Sr3PCl3 (Pm-3m)

Sr3PCl3 was derived from Ca3PF3 (Pm-3m; itself made from Mg3NF3 by substitution) by replacing F by Cl, then replacing Ca by Sr.

We optimised the atoms and lattice with plane-wave PBEsol in VASP, keeping the symmetry. We then ran G0W0@PBE (VASP) and r2SCAN (Quantum ESPRESSO) on the result. For comparison we relaxed it with the machine-learned potential PET-OMat-S.

Computing times, on virtual CPUs of a shared server
Method | k-points | One run
PBEsol (VASP) | 4×4×4 | not given
r2SCAN (Quantum ESPRESSO) | 4×4×4 | 7.9 min on 2 CPUs
PBE0 (Quantum ESPRESSO) | 3×3×3 | 3.9 min on 8 CPUs
G0W0@PBE (VASP) | 2×2×2 | not given
PET-OMat-S | n/a | under 1 s on 1 CPU
One run is the wall time to compute the 7-atom cell from scratch, at fixed geometry with those k-points, plus any analysis of its bands, orbitals and charges, which differs between methods.

The G0W0@PBE gap is rough, as its k-mesh is coarse. The formation energy's elemental references include orthorhombic P.

data_Sr3PCl3
_symmetry_space_group_name_H-M 'Pm-3m'
_symmetry_Int_Tables_number 221
_cell_length_a 5.959
_cell_length_b 5.959
_cell_length_c 5.959
_cell_angle_alpha 90
_cell_angle_beta 90
_cell_angle_gamma 90
loop_
_atom_site_label
_atom_site_fract_x
_atom_site_fract_y
_atom_site_fract_z
Cl1 0 0 0.5
P1 0.5 0.5 0.5
Sr1 0 0.5 0.5

Sr has 4 Cl at 2.98 and 2 P at 2.98 Å.

At 0 K, PBEsol finds no imaginary vibration at the zone centre.

Property | Method and value
Band gap (eV) | PBEsol gives 1.47, G0W0@PBE gives 2.86, r2SCAN gives 1.94
Formation energy (eV/atom) | PBEsol gives −2.070, PET-OMat-S gives −2.163
Volume per atom (Å³) | PBEsol gives 30.22, PET-OMat-S gives 31.69
Mean static permittivity | PBEsol gives 10.1
Bulk modulus (GPa) | PBEsol gives 37, PET-OMat-S gives 34
Harmonic-mean electron mass (m_e) | PBEsol gives 0.411, r2SCAN gives 0.434
Harmonic-mean hole mass (m_e) | PBEsol gives 0.39, r2SCAN gives 0.45
Long-wavelength refractive index | PBEsol gives 2.11

In PBEsol the gap is direct; the valence edge is mainly P p; the conduction edge is mainly Sr d.